Relaxed structures: RbKGaF5

In RbKGaF5, every K atom was replaced by Ag or Cs. Each began in the structure of RbKGaF5, and the atoms and the lattice relaxed within its symmetry.

RbKGaF5 (Pmmm), relaxed in PBEsol+D3 (GPAW):
{"group": "Pmmm", "cell": {"a": 3.915, "b": 5.887, "c": 6.182}, "sites": [["F", "1c", 0, 0, 0.5], ["F", "4v", 0.5, 0.2294, 0.2834], ["Ga", "1d", 0.5, 0, 0.5], ["K", "1g", 0, 0.5, 0.5], ["Rb", "1a", 0, 0, 0]]}

RbKGaF5 (Pmmm), relaxed in r2SCAN+D4 (our DFT code):
{"group": "Pmmm", "cell": {"a": 3.876, "b": 5.86, "c": 6.18}, "sites": [["F", "1c", 0, 0, 0.5], ["F", "4v", 0.5, 0.2262, 0.2874], ["Ga", "1d", 0.5, 0, 0.5], ["K", "1g", 0, 0.5, 0.5], ["Rb", "1a", 0, 0, 0]]}

RbKGaF5 (Pmmm), relaxed in LDA (CP2K):
{"group": "Pmmm", "cell": {"a": 3.849, "b": 5.716, "c": 6.026}, "sites": [["F", "1c", 0, 0, 0.5], ["F", "4v", 0.5, 0.2317, 0.2824], ["Ga", "1d", 0.5, 0, 0.5], ["K", "1g", 0, 0.5, 0.5], ["Rb", "1a", 0, 0, 0]]}

RbAgGaF5 (Pmmm), unstable to distortion according to a learned potential, relaxed in PBEsol (our DFT code):
{"group": "Pmmm", "cell": {"a": 3.842, "b": 5.516, "c": 6.226}, "sites": [["Ag", "1g", 0, 0.5, 0.5], ["F", "1c", 0, 0, 0.5], ["F", "4v", 0.5, 0.2419, 0.2885], ["Ga", "1d", 0.5, 0, 0.5], ["Rb", "1a", 0, 0, 0]]}

RbAgGaF5 (Pmmm), unstable to distortion according to a learned potential, relaxed in PBEsol+D3 (GPAW):
{"group": "Pmmm", "cell": {"a": 3.864, "b": 5.504, "c": 6.217}, "sites": [["Ag", "1g", 0, 0.5, 0.5], ["F", "1c", 0, 0, 0.5], ["F", "4v", 0.5, 0.2458, 0.2853], ["Ga", "1d", 0.5, 0, 0.5], ["Rb", "1a", 0, 0, 0]]}

RbAgGaF5 (Pmmm), unstable to distortion according to a learned potential, relaxed in r2SCAN+D4 (our DFT code):
{"group": "Pmmm", "cell": {"a": 3.823, "b": 5.501, "c": 6.193}, "sites": [["Ag", "1g", 0, 0.5, 0.5], ["F", "1c", 0, 0, 0.5], ["F", "4v", 0.5, 0.2416, 0.2886], ["Ga", "1d", 0.5, 0, 0.5], ["Rb", "1a", 0, 0, 0]]}

RbAgGaF5 (Pmmm), unstable to distortion according to a learned potential, relaxed in LDA (CP2K):
{"group": "Pmmm", "cell": {"a": 3.801, "b": 5.378, "c": 6.05}, "sites": [["Ag", "1g", 0, 0.5, 0.5], ["F", "1c", 0, 0, 0.5], ["F", "4v", 0.5, 0.247, 0.2842], ["Ga", "1d", 0.5, 0, 0.5], ["Rb", "1a", 0, 0, 0]]}

RbCsGaF5 (Pmmm), relaxed in PBEsol (our DFT code):
{"group": "Pmmm", "cell": {"a": 3.961, "b": 6.149, "c": 6.539}, "sites": [["Cs", "1g", 0, 0.5, 0.5], ["F", "1e", 0, 0.5, 0], ["F", "4v", 0.5, 0.2831, 0.2021], ["Ga", "1f", 0.5, 0.5, 0], ["Rb", "1a", 0, 0, 0]]}

RbCsGaF5 (Pmmm), relaxed in PBEsol+D3 (GPAW):
{"group": "Pmmm", "cell": {"a": 3.967, "b": 6.142, "c": 6.495}, "sites": [["Cs", "1g", 0, 0.5, 0.5], ["F", "1e", 0, 0.5, 0], ["F", "4v", 0.5, 0.2795, 0.206], ["Ga", "1f", 0.5, 0.5, 0], ["Rb", "1a", 0, 0, 0]]}

RbCsGaF5 (Pmmm), relaxed in r2SCAN+D4 (our DFT code):
{"group": "Pmmm", "cell": {"a": 3.945, "b": 6.122, "c": 6.577}, "sites": [["Cs", "1g", 0, 0.5, 0.5], ["F", "1e", 0, 0.5, 0], ["F", "4v", 0.5, 0.2832, 0.2], ["Ga", "1f", 0.5, 0.5, 0], ["Rb", "1a", 0, 0, 0]]}

RbCsGaF5 (Pmmm), relaxed in LDA (CP2K):
{"group": "Pmmm", "cell": {"a": 3.913, "b": 5.976, "c": 6.394}, "sites": [["Cs", "1g", 0, 0.5, 0.5], ["F", "1e", 0, 0.5, 0], ["F", "4v", 0.5, 0.2781, 0.2054], ["Ga", "1f", 0.5, 0.5, 0], ["Rb", "1a", 0, 0, 0]]}

RbAgGaF5 (Pmmm), held on the lattice of RbKGaF5, relaxed in r2SCAN (our DFT code):
{"group": "Pmmm", "cell": {"a": 3.88, "b": 5.894, "c": 6.211}, "sites": [["Ag", "1g", 0, 0.5, 0.5], ["F", "1c", 0, 0, 0.5], ["F", "4v", 0.5, 0.2293, 0.2912], ["Ga", "1d", 0.5, 0, 0.5], ["Rb", "1a", 0, 0, 0]]}

RbAgGaF5 (Pmmm), held on the lattice of RbKGaF5, relaxed in PBEsol (our DFT code):
{"group": "Pmmm", "cell": {"a": 3.898, "b": 5.915, "c": 6.193}, "sites": [["Ag", "1g", 0, 0.5, 0.5], ["F", "1c", 0, 0, 0.5], ["F", "4v", 0.5, 0.2295, 0.2897], ["Ga", "1d", 0.5, 0, 0.5], ["Rb", "1a", 0, 0, 0]]}

RbAgGaF5 (Pmmm), held on the lattice of RbKGaF5, relaxed in PBEsol+D3 (GPAW):
{"group": "Pmmm", "cell": {"a": 3.915, "b": 5.887, "c": 6.182}, "sites": [["Ag", "1g", 0, 0.5, 0.5], ["F", "1c", 0, 0, 0.5], ["F", "4v", 0.5, 0.234, 0.2868], ["Ga", "1d", 0.5, 0, 0.5], ["Rb", "1a", 0, 0, 0]]}

RbAgGaF5 (Pmmm), held on the lattice of RbKGaF5, relaxed in r2SCAN+D4 (our DFT code):
{"group": "Pmmm", "cell": {"a": 3.876, "b": 5.86, "c": 6.18}, "sites": [["Ag", "1g", 0, 0.5, 0.5], ["F", "1c", 0, 0, 0.5], ["F", "4v", 0.5, 0.2305, 0.2903], ["Ga", "1d", 0.5, 0, 0.5], ["Rb", "1a", 0, 0, 0]]}

RbAgGaF5 (Pmmm), held on the lattice of RbKGaF5, relaxed in LDA (CP2K):
{"group": "Pmmm", "cell": {"a": 3.85, "b": 5.716, "c": 6.027}, "sites": [["Ag", "1g", 0, 0.5, 0.5], ["F", "1c", 0, 0, 0.5], ["F", "4v", 0.5, 0.2367, 0.2861], ["Ga", "1d", 0.5, 0, 0.5], ["Rb", "1a", 0, 0, 0]]}
